Relaxed structures: Pb5S4Te

Films of Pb5S4Te were cut with (100) or (110) faces. Each has the bulk's composition, and bare surfaces. Indices refer to the conventional cell of the ordered crystal (C2/m). On the cubic axes of the simpler crystal in which S and Te aren't told apart, (100) is of the type {211} and (110) is of the type {321}. The in-plane lattice was held at the bulk's, and all atoms relaxed.

Pb5S4Te (C2/m), relaxed in LDA (CP2K):
{"group": "C2/m", "cell": {"a": 13.841, "b": 4.186, "c": 10.267, "beta": 119.45}, "sites": [["Pb", "2c", 0, 0, 0.5], ["Pb", "4i", 0.1091, 0.5, 0.8874], ["Pb", "4i", 0.2057, 0, 0.3146], ["S", "4i", 0.0914, 0.5, 0.3923], ["S", "4i", 0.2048, 0, 0.7898], ["Te", "2a", 0, 0, 0]]}

The (100) surface of Pb5S4Te (C2/m), 12.4 Å film, relaxed in PBE (Quantum ESPRESSO):
20
Lattice="10.6301 0 0 0 4.3204 0 0 0 24.3533" pbc="T T F"
Pb 5.772 2.16 6.75
S 10.241 2.16 6.727
Pb 1.092 0 7.56
S 7.014 0 7.869
Te 3.558 2.16 8.849
Pb 8.923 2.16 9.093
S 10.566 0 10.204
Pb 5.296 0 10.36
Pb 1.795 2.16 11.639
S 7.146 2.16 11.753
S 3.412 0 12.6
Pb 8.763 0 12.714
Pb 5.262 2.16 13.993
S 10.622 2.16 14.149
Pb 1.635 0 15.26
Te 7 0 15.504
S 3.544 2.16 16.484
Pb 9.466 2.16 16.794
S 0.317 0 17.627
Pb 4.786 0 17.603

The (100) surface of Pb5S4Te (C2/m), 12.4 Å film, relaxed in LDA (CP2K):
20
Lattice="10.2668 0 0 0 4.1862 0 0 0 24.3533" pbc="T T F"
Pb 5.624 2.093 6.936
S 9.823 2.093 6.902
Pb 1.052 0 7.665
S 6.841 0 8.065
Te 3.425 2.093 8.951
Pb 8.624 2.093 9.257
S 10.265 0 10.271
Pb 5.125 0 10.424
Pb 1.732 2.093 11.638
S 6.89 2.093 11.744
S 3.307 0 12.609
Pb 8.465 0 12.716
Pb 5.072 2.093 13.929
S 10.199 2.093 14.082
Pb 1.573 0 15.097
Te 6.772 0 15.402
S 3.356 2.093 16.288
Pb 9.145 2.093 16.689
Pb 4.573 0 17.417
S 0.374 0 17.451

The (110) surface of Pb5S4Te (C2/m), 8.2 Å film, relaxed in PBE (Quantum ESPRESSO):
20
Lattice="7.4728 -0.0002 0 -2.4663 9.3776 0 0 0 20.4027" pbc="T T F"
Pb 1.581 1.03 6.717
S 3.772 6.017 6.804
Pb 4.819 3.646 7.556
S 0.026 8.07 7.578
Te 6.218 0.591 7.784
Pb 1.504 5.673 8.204
S 2.51 2.666 8.757
Pb 5.056 7.355 8.856
S 6.259 4.549 9.815
Pb 1.297 9.322 9.9
Pb -0.037 2.056 10.502
S 2.474 6.829 10.588
Pb 3.677 4.023 11.546
S -1.25 8.712 11.645
Pb -0.244 5.704 12.198
Te 4.981 1.409 12.619
S 1.234 3.308 12.824
Pb 3.914 7.732 12.846
S 4.96 5.36 13.599
Pb 2.145 0.97 13.685

The (110) surface of Pb5S4Te (C2/m), 8.2 Å film, relaxed in LDA (CP2K):
20
Lattice="7.2301 -0.005 0 -2.3923 9.0606 0 0 0 20.4027" pbc="T T F"
Pb 1.518 1.022 6.837
S 3.642 5.862 6.928
Pb 4.709 3.57 7.585
S -0.01 7.796 7.672
Te 5.969 0.552 7.882
Pb 1.419 5.419 8.246
S 2.484 2.608 8.81
Pb 4.878 7.113 8.97
S -1.135 4.423 9.829
Pb 1.236 9 9.931
Pb -0.025 1.99 10.472
S 2.347 6.567 10.573
Pb 3.564 3.872 11.433
S -1.273 8.383 11.593
Pb -0.208 5.571 12.156
Te 4.865 1.372 12.521
S 1.222 3.194 12.731
Pb 3.733 7.415 12.817
S 4.8 5.124 13.474
Pb 2.086 0.908 13.566
